Relaxed structures: HgZnTe2

The amount of P in HgZnTe2 was varied, by putting it in place of one Te atom (site 6 of 6) in cells of 36 and 12 atoms. In each cell the atoms and the lattice relaxed.

P substituting for Te (site 6 of 6) in HgZnTe2 (P3m1), 5.56% P, relaxed in PBE (GPAW):
{"group": "P31m", "cell": {"a": 7.731, "c": 22.283}, "sites": [["Hg", "1a", 0, 0, 0.9429], ["Hg", "2b", "1/3", "2/3", 0.9233], ["Hg", "3c", 0, 0.6679, 0.7487], ["Hg", "3c", 0, 0.67, 0.2537], ["P", "1a", 0, 0, 0.0541], ["Te", "1a", 0, 0, 0.5392], ["Te", "2b", "1/3", "2/3", 0.0504], ["Te", "2b", "1/3", "2/3", 0.5388], ["Te", "3c", 0, 0.3346, 0.6958], ["Te", "3c", 0, 0.3346, 0.2015], ["Te", "3c", 0, 0.6666, 0.3814], ["Te", "3c", 0, 0.6788, 0.8743], ["Zn", "1a", 0, 0, 0.419], ["Zn", "2b", "1/3", "2/3", 0.4188], ["Zn", "3c", 0, 0.3011, 0.0789], ["Zn", "3c", 0, 0.3338, 0.5765]]}

P substituting for Te (site 6 of 6) in HgZnTe2 (P3m1), 16.7% P, relaxed in PBE (GPAW):
12
Lattice="4.3509 0 0 -2.1755 -3.768 0 0 0 -22.4954" pbc="T T T"
Hg 0 -2.512 -21.226
Te 0 0 -19.718
Hg 0 0 -16.962
Te 2.175 -1.256 -15.639
Zn 2.175 -1.256 -12.983
Te 0 -2.512 -12.084
Zn 0 -2.512 -9.41
Te 0 0 -8.517
Hg 0 0 -5.675
Te 2.175 -1.256 -4.392
Zn 2.175 -1.256 -1.55
P 0 -2.512 -1.193
